Trigonal Pd3AgCu2Au2 from first principles

Pd3AgCu2Au2 was built from Ni3AgCu2Sn2 (R3m; itself made from Cu3Sn by substitution) by replacing Sn by Au, then replacing Ni by Pd.

How was it computed?
We optimised the atoms and lattice with plane-wave PBEsol in our DFT code, keeping the symmetry. We then ran the hybrid HSE06 (our DFT code) on the result. For comparison we relaxed it with the machine-learned potential SevenNet-0.

Computing times, on virtual CPUs of a shared AMD EPYC server
Method | k-points | One run
PBEsol (our DFT code) | 11×11×11 | 2.2 min on 1 CPU
r2SCAN (VASP) | 11×11×11 | not given
HSE06 (our DFT code) | 9×9×9 | 58 s on 16 CPUs
SevenNet-0 | n/a | under 1 s on 1 CPU
One run is the wall time to compute the 8-atom cell from scratch, at fixed geometry with those k-points, plus any analysis of its bands, orbitals and charges, which differs between methods.

A machine-learned potential finds that this structure, once disturbed, distorts and gains at least 31 meV per atom. HSE06 tends to make a metal's bands too wide and its moments too large, so a GGA is often nearer to measurement. The density of states is a broadened average over interpolated bands, and can be 20% or more from the value at the Fermi level itself.

Where are the atoms?
data_Pd3AgCu2Au2
_symmetry_space_group_name_H-M 'R3m'
_symmetry_Int_Tables_number 160
_cell_length_a 4.376
_cell_length_b 4.376
_cell_length_c 21.293
_cell_angle_alpha 90
_cell_angle_beta 90
_cell_angle_gamma 120
loop_
_atom_site_label
_atom_site_fract_x
_atom_site_fract_y
_atom_site_fract_z
Pd1 0 0 0.127
Pd2 0 0 0.2574
Pd3 0 0 0.8742
Cu1 0 0 0.3771
Cu2 0 0 0.6215
Ag1 0 0 0.7435
Au1 0 0 0.9992
Au2 0 0 0.5001

What does the calculation predict?
Property | Method and value
Formation energy (eV/atom) | PBEsol gives −0.039, SevenNet-0 gives −0.043
Volume per atom (Å³) | PBEsol gives 14.71, SevenNet-0 gives 15.60
Density of states at E_F (states/eV per atom) | PBEsol gives 0.38, HSE06 gives 0.25

It has no band gap in PBEsol. It has none in HSE06 either.

What is known of its stability?
At 0 K, SevenNet-0 finds almost no stiffness against one strain.